Relaxed structures: AgAu2

Biaxial strain was applied to AgAu2 in the (001) plane. Positive strain is tensile. Indices refer to the conventional cell of the ordered crystal (Immm). On the cubic axes of the simpler crystal in which Ag and Au aren't told apart, (001) is of the type {110}. The atoms and the rest of the lattice relaxed, so that the only stress is the imposed one.

AgAu2 (Immm), -1.5% biaxial strain in the (001) plane, relaxed in PBEsol (VASP):
{"group": "Immm", "cell": {"a": 2.811, "b": 4.035, "c": 8.816}, "sites": [["Ag", "2a", 0, 0, 0], ["Au", "4i", 0, 0, 0.3342]]}

AgAu2 (Immm), -3% biaxial strain in the (001) plane, relaxed in PBEsol (VASP):
{"group": "Immm", "cell": {"a": 2.768, "b": 3.974, "c": 9.035}, "sites": [["Ag", "2a", 0, 0, 0], ["Au", "4i", 0, 0, 0.3346]]}

AgAu2 (Immm), -4.5% biaxial strain in the (001) plane, relaxed in PBEsol (VASP):
{"group": "Immm", "cell": {"a": 2.725, "b": 3.913, "c": 9.294}, "sites": [["Ag", "2a", 0, 0, 0], ["Au", "4i", 0, 0, 0.3348]]}

AgAu2 (Immm), -4.5% biaxial strain in the (001) plane, other dimensions held, relaxed in PBEsol (VASP):
{"group": "Immm", "cell": {"a": 2.725, "b": 3.913, "c": 8.643}, "sites": [["Ag", "2a", 0, 0, 0], ["Au", "4i", 0, 0, 0.3347]]}
